Trigonal In4BSc3N8 from first principles

This crystal was built from In4GaAl3N8 (P3m1; itself made from AlN by substitution) by replacing Al by Sc, then replacing Ga by B.

How was it computed?
Structure relaxed by r2SCAN in the program VASP. Also run on that structure: the hybrid HSEsol (VASP). Relaxed separately: PBEsol (VASP).

Computing times, on virtual CPUs of a shared Intel Xeon server
Method | k-points | One run
r2SCAN (VASP) | 8×8×1 | 5.6 min on 1 CPU
PBEsol (VASP) | 8×8×1 | 3.2 min on 1 CPU
revTPSS (VASP) | 8×8×1 | 5 min on 16 CPUs
HSEsol (VASP) | 5×5×1 | 9.9 min on 8 CPUs
One run is the wall time to compute the 16-atom cell from scratch, at fixed geometry with those k-points, plus any analysis of its bands, orbitals and charges, which differs between methods.

A machine-learned potential finds that this structure, once disturbed, distorts and gains at least 108 meV per atom.

Where are the atoms?
The crystal is trigonal (P3m1). Its primitive cell in extended XYZ format, in Å:
16
Lattice="3.4599 0 0 -1.73 2.9964 0 0 0 21.8267" pbc="T T T"
N 1.73 0.999 4.962
N 0 1.998 2.016
N 1.73 0.999 10.657
N 0 1.998 7.692
N 1.73 0.999 15.45
N 0 1.998 12.608
N 1.73 0.999 21.088
N 0 1.998 18.383
Sc 0 1.998 5.608
Sc 1.73 0.999 19.012
Sc 0 1.998 21.761
B 0 1.998 11.156
In 1.73 0.999 2.806
In 1.73 0.999 8.483
In 1.73 0.999 13.294
In 0 1.998 16.226

What does the calculation predict?
Property | r2SCAN | HSEsol | PBEsol
Band gap (eV) | 0.66 | 1.32 | 0.45
Formation energy (eV/atom) | −0.682 | n/a | −0.585
Volume per atom (Å³) | 14.14 | n/a | 13.92
Harmonic-mean electron mass (m_e) | 0.185 | n/a | 0.186
Harmonic-mean hole mass (m_e) | 0.52 | n/a | 0.49

In r2SCAN the gap is direct; the valence edge is mainly N p.

What is known of its stability?
At 0 K, the machine-learned potential PET-OMat-S finds it unstable, with imaginary vibration at the zone centre (down to 311i cm⁻¹).